Relaxed structures: RhPt2Zn

In RhPt2Zn, every Rh atom was replaced by Ru or Ir. Each began in the structure of RhPt2Zn, and the atoms and the lattice relaxed within its symmetry.

RhPt2Zn (P4/mmm), relaxed in r2SCAN (our DFT code):
{"group": "P4/mmm", "cell": {"a": 3.831, "c": 3.926}, "sites": [["Pt", "2e", 0, 0.5, 0.5], ["Rh", "1a", 0, 0, 0], ["Zn", "1c", 0.5, 0.5, 0]]}

RhPt2Zn (P4/mmm), relaxed in PBEsol (our DFT code):
{"group": "P4/mmm", "cell": {"a": 3.81, "c": 3.908}, "sites": [["Pt", "2e", 0, 0.5, 0.5], ["Rh", "1a", 0, 0, 0], ["Zn", "1c", 0.5, 0.5, 0]]}

RhPt2Zn (P4/mmm), relaxed in LDA (Quantum ESPRESSO):
{"group": "P4/mmm", "cell": {"a": 3.779, "c": 3.877}, "sites": [["Pt", "2e", 0, 0.5, 0.5], ["Rh", "1a", 0, 0, 0], ["Zn", "1c", 0.5, 0.5, 0]]}

RhPt2Zn (P4/mmm), relaxed in rMS-RPBEl (VASP):
{"group": "P4/mmm", "cell": {"a": 3.82, "c": 3.908}, "sites": [["Pt", "2e", 0, 0.5, 0.5], ["Rh", "1a", 0, 0, 0], ["Zn", "1c", 0.5, 0.5, 0]]}

RhPt2Zn (P4/mmm), relaxed in SCAN (VASP):
{"group": "P4/mmm", "cell": {"a": 3.789, "c": 3.902}, "sites": [["Pt", "2e", 0, 0.5, 0.5], ["Rh", "1a", 0, 0, 0], ["Zn", "1c", 0.5, 0.5, 0]]}

RhPt2Zn (P4/mmm), relaxed in HSE06 (our DFT code):
{"group": "P4/mmm", "cell": {"a": 3.824, "c": 3.923}, "sites": [["Pt", "2e", 0, 0.5, 0.5], ["Rh", "1a", 0, 0, 0], ["Zn", "1c", 0.5, 0.5, 0]]}

RhPt2Zn (P4/mmm), relaxed in HSE12s (our DFT code):
{"group": "P4/mmm", "cell": {"a": 3.82, "c": 3.911}, "sites": [["Pt", "2e", 0, 0.5, 0.5], ["Rh", "1a", 0, 0, 0], ["Zn", "1c", 0.5, 0.5, 0]]}

RhPt2Zn (P4/mmm), relaxed in optB88-vdW (SIESTA):
{"group": "P4/mmm", "cell": {"a": 3.869, "c": 3.961}, "sites": [["Pt", "2e", 0, 0.5, 0.5], ["Rh", "1a", 0, 0, 0], ["Zn", "1c", 0.5, 0.5, 0]]}

RuPt2Zn (P4/mmm), relaxed in PBEsol (our DFT code):
{"group": "P4/mmm", "cell": {"a": 3.799, "c": 3.929}, "sites": [["Pt", "2e", 0, 0.5, 0.5], ["Ru", "1a", 0, 0, 0], ["Zn", "1c", 0.5, 0.5, 0]]}

RuPt2Zn (P4/mmm), relaxed in LDA (Quantum ESPRESSO):
{"group": "P4/mmm", "cell": {"a": 3.77, "c": 3.896}, "sites": [["Pt", "2e", 0, 0.5, 0.5], ["Ru", "1a", 0, 0, 0], ["Zn", "1c", 0.5, 0.5, 0]]}

RuPt2Zn (P4/mmm), relaxed in rMS-RPBEl (VASP):
{"group": "P4/mmm", "cell": {"a": 3.804, "c": 3.94}, "sites": [["Pt", "2e", 0, 0.5, 0.5], ["Ru", "1a", 0, 0, 0], ["Zn", "1c", 0.5, 0.5, 0]]}

RuPt2Zn (P4/mmm), relaxed in SCAN (VASP):
{"group": "P4/mmm", "cell": {"a": 3.771, "c": 3.932}, "sites": [["Pt", "2e", 0, 0.5, 0.5], ["Ru", "1a", 0, 0, 0], ["Zn", "1c", 0.5, 0.5, 0]]}

RuPt2Zn (P4/mmm), relaxed in HSE12s (our DFT code):
{"group": "P4/mmm", "cell": {"a": 3.779, "c": 3.991}, "sites": [["Pt", "2e", 0, 0.5, 0.5], ["Ru", "1a", 0, 0, 0], ["Zn", "1c", 0.5, 0.5, 0]]}

RuPt2Zn (P4/mmm), relaxed in optB88-vdW (SIESTA):
{"group": "P4/mmm", "cell": {"a": 3.856, "c": 3.984}, "sites": [["Pt", "2e", 0, 0.5, 0.5], ["Ru", "1a", 0, 0, 0], ["Zn", "1c", 0.5, 0.5, 0]]}

IrPt2Zn (P4/mmm), relaxed in PBEsol (our DFT code):
{"group": "P4/mmm", "cell": {"a": 3.815, "c": 3.938}, "sites": [["Ir", "1a", 0, 0, 0], ["Pt", "2e", 0, 0.5, 0.5], ["Zn", "1c", 0.5, 0.5, 0]]}

IrPt2Zn (P4/mmm), relaxed in LDA (Quantum ESPRESSO):
{"group": "P4/mmm", "cell": {"a": 3.784, "c": 3.91}, "sites": [["Ir", "1a", 0, 0, 0], ["Pt", "2e", 0, 0.5, 0.5], ["Zn", "1c", 0.5, 0.5, 0]]}

IrPt2Zn (P4/mmm), relaxed in rMS-RPBEl (VASP):
{"group": "P4/mmm", "cell": {"a": 3.819, "c": 3.929}, "sites": [["Ir", "1a", 0, 0, 0], ["Pt", "2e", 0, 0.5, 0.5], ["Zn", "1c", 0.5, 0.5, 0]]}

IrPt2Zn (P4/mmm), relaxed in SCAN (VASP):
{"group": "P4/mmm", "cell": {"a": 3.787, "c": 3.916}, "sites": [["Ir", "1a", 0, 0, 0], ["Pt", "2e", 0, 0.5, 0.5], ["Zn", "1c", 0.5, 0.5, 0]]}

IrPt2Zn (P4/mmm), relaxed in HSE06 (our DFT code):
{"group": "P4/mmm", "cell": {"a": 3.821, "c": 3.958}, "sites": [["Ir", "1a", 0, 0, 0], ["Pt", "2e", 0, 0.5, 0.5], ["Zn", "1c", 0.5, 0.5, 0]]}

IrPt2Zn (P4/mmm), relaxed in HSE12s (our DFT code):
{"group": "P4/mmm", "cell": {"a": 3.814, "c": 3.951}, "sites": [["Ir", "1a", 0, 0, 0], ["Pt", "2e", 0, 0.5, 0.5], ["Zn", "1c", 0.5, 0.5, 0]]}

IrPt2Zn (P4/mmm), relaxed in optB88-vdW (SIESTA):
{"group": "P4/mmm", "cell": {"a": 3.863, "c": 4.005}, "sites": [["Ir", "1a", 0, 0, 0], ["Pt", "2e", 0, 0.5, 0.5], ["Zn", "1c", 0.5, 0.5, 0]]}
